Relaxed structures: TaMoN

The amount of W in TaMoN was varied, by putting it in place of one Ta atom in cells of 24 and 12 atoms. In each cell the atoms and the lattice relaxed.

W substituting for Ta in TaMoN (P4/nmm), 12.5% W, relaxed in PBE (Quantum ESPRESSO):
{"group": "I4mm", "cell": {"a": 6.172, "c": 15.643}, "sites": [["Mo", "2a", 0, 0, 0.2992], ["Mo", "2a", 0, 0, 0.7991], ["Mo", "4b", 0, 0.5, 0.2983], ["Mo", "8c", 0.249, 0.249, 0.7006], ["N", "2a", 0, 0, 0.4397], ["N", "2a", 0, 0, 0.9383], ["N", "4b", 0, 0.5, 0.4374], ["N", "8c", 0.2491, 0.2491, 0.5624], ["Ta", "2a", 0, 0, 0.0833], ["Ta", "4b", 0, 0.5, 0.0817], ["Ta", "8c", 0.2496, 0.2496, 0.4175], ["W", "2a", 0, 0, 0.5835]]}

W substituting for Ta in TaMoN (P4/nmm), 25% W, relaxed in PBE (Quantum ESPRESSO):
12
Lattice="-3.0775 3.0775 0 -3.0775 -3.0775 0 3.0775 0 7.8368" pbc="T T T"
Mo -3.077 -1.539 0.769
Mo -3.077 1.539 0.781
Ta -4.616 0 2.627
Ta -1.539 0 2.627
N -3.077 1.539 2.948
N -3.077 -1.539 2.979
N -1.539 0 4.895
N 1.539 0 4.895
Ta 0 -1.539 5.187
W 0 1.539 5.237
Mo -1.539 0 7.038
Mo 1.539 0 7.038
